SnWS4 (P21/m)

This crystal was derived from SnMoSe4 (P21/m; itself made from MoTe2 by substitution) by replacing Se by S, then replacing Mo by W.

We optimised the atoms and lattice with plane-wave PBE+D3(BJ) in VASP, keeping the symmetry.

Computing times, on virtual CPUs of a shared server
Method | k-points | One run
PBE+D3(BJ) (VASP) | 5×9×3 | 1.7 min on 4 CPUs
r2SCAN+rVV10 (VASP) | 5×9×3 | 6 min on 2 CPUs
One run is the wall time to compute the 12-atom cell from scratch, at fixed geometry with those k-points, plus any analysis of its bands, orbitals and charges, which differs between methods.

The density of states is a broadened average over interpolated bands, and can be 20% or more from the value at the Fermi level itself. The formation energy's elemental references include the S8 molecule.

{"space_group": "P21/m (No. 11)", "abc_angstrom": [5.996, 3.438, 11.819], "angles": [90, 98.98, 90], "sites": [["S", "2e", 0.6181, 0.25, 0.1037], ["S", "2e", 0.1358, 0.75, 0.1396], ["S", "2e", 0.4555, 0.25, 0.6329], ["S", "2e", 0.0391, 0.25, 0.367], ["W", "2e", 0.1976, 0.25, 0.0043], ["Sn", "2e", 0.2501, 0.75, 0.4985]]}

Method | Formation energy (eV/atom) | Volume per atom (Å³) | Density of states within 0.4 eV of E_F (states/eV per atom)
PBE+D3(BJ) | −0.545 | 20.05 | 0.19

It has no band gap in PBE+D3(BJ), and the states at the Fermi level are mainly W d and S p.